Crystal record: In2AlGaS4 (C2)

In2AlGaS4 was modelled from InAlS2 (P-1) by replacing 50% of the Al by Ga in an ordered pattern.

We optimised the atoms and lattice with plane-wave PBEsol in our DFT code, keeping the symmetry. We then ran G0W0@r2SCAN (VASP) on the result. For comparison we relaxed it with the machine-learned potential PET-OMat-S+D3(BJ).

Computing times, on virtual CPUs of a shared AMD EPYC server
Method | k-points | One run
PBEsol (our DFT code) | 6×5×5 | 50 s on 1 CPU
r2SCAN (our DFT code) | 6×5×5 | 43 s on 1 CPU
TASK (GPAW) | 6×5×5 | not given
HSE06 (VASP) | 3×3×3 | not given
G0W0@r2SCAN (VASP) | 4×4×4 | not given
evGW0@PBEsol (VASP) | 3×2×2 | not given
PET-OMat-S+D3(BJ) | n/a | under 1 s on 1 CPU
One run is the wall time to compute the 8-atom cell from scratch, at fixed geometry with those k-points, plus any analysis of its bands, orbitals and charges, which differs between methods.

The G0W0@r2SCAN gap is rough, as its basis and k-mesh aren't fully converged. The formation energy's elemental references include the S8 molecule.

Band gap (eV): PBEsol gives 0.38, G0W0@r2SCAN gives 1.09
Formation energy (eV/atom): PBEsol gives −0.680, PET-OMat-S+D3(BJ) gives −0.763
Volume per atom (Å³): PBEsol gives 23.28, PET-OMat-S+D3(BJ) gives 23.15
Bulk modulus (GPa): PBEsol gives 23

In PBEsol the gap is indirect; the valence edge is mainly S p and In s; the conduction edge is mainly In p. The self-consistent evGW0@PBEsol in the program VASP gives a band gap of 1.04 eV. The hybrid MN12-SX in the program VASP has no result, as it failed a test of convergence.

At 0 K, PBEsol finds a vibration that is very soft or unstable, though r2SCAN in our DFT code finds no imaginary vibration at the zone centre.

The crystal is monoclinic (C2). Its primitive cell in fractional coordinates:
a, b, c = 5.927, 6.334, 6.334 Å; α, β, γ = 78.49°, 62.26°, 62.26°
Ga 0.25 0.9887 0.5113
Al 0.75 0.0104 0.4896
S 0.142 0.6904 0.4981
S 0.8528 0.3094 0.5014
S 0.358 0.0019 0.8096
S 0.6472 0.9986 0.1906
In 0.25 0.4376 0.0624
In 0.75 0.5631 0.9369